Crystal record: SnWMoSe6 (P3m1)

SnWMoSe6 was modelled from SnVMoSe6 (P3m1; itself made from SnSe2 by substitution) by replacing V by W.

Method
The geometry is from rev-vdW-DF2 (VASP, 500 eV cutoff) under symmetry constraints.

Computing times, on virtual CPUs of a shared server
Method | k-points | One run
rev-vdW-DF2 (VASP) | 10×10×2 | 2.5 min on 6 CPUs
r2SCAN+rVV10 (VASP) | 10×10×2 | 16 min on 2 CPUs
HSE06 (VASP) | 6×6×1 | 12 min on 4 CPUs
One run is the wall time to compute the 9-atom cell from scratch, at fixed geometry with those k-points, plus any analysis of its bands, orbitals and charges, which differs between methods.

A machine-learned potential finds that this structure, once disturbed, distorts and gains at least 109 meV per atom. The density of states is a broadened average over interpolated bands, and can be 20% or more from the value at the Fermi level itself. The orbitals' densities at the program's own Fermi level add up to more than the rev-vdW-DF2 density of states. Two such values in three are over 10% too low, and some by half.

Structure
The crystal is trigonal (P3m1). Its primitive cell in JSON:
{"lattice_angstrom": [[3.5424, 0.0, 0.0], [-1.7712, 3.0678, 0.0], [0.0, 0.0, 18.4193]], "species": ["W", "Se", "Se", "Se", "Se", "Se", "Se", "Mo", "Sn"], "fractional": [[0.0, 0.0, 0.6619], [0.6667, 0.3333, 0.2511], [0.3333, 0.6667, 0.0938], [0.6667, 0.3333, 0.576], [0.3333, 0.6667, 0.4229], [0.6667, 0.3333, 0.9084], [0.3333, 0.6667, 0.7478], [0.0, 0.0, 0.337], [0.0, 0.0, 0.0011]]}

Properties
Method | Formation energy (eV/atom) | Volume per atom (Å³) | Density of states at E_F (states/eV per atom)
rev-vdW-DF2 | −0.259 | 22.24 | 0.34

It has no band gap in rev-vdW-DF2, and the states at the Fermi level are mainly Mo d, Se p and W d.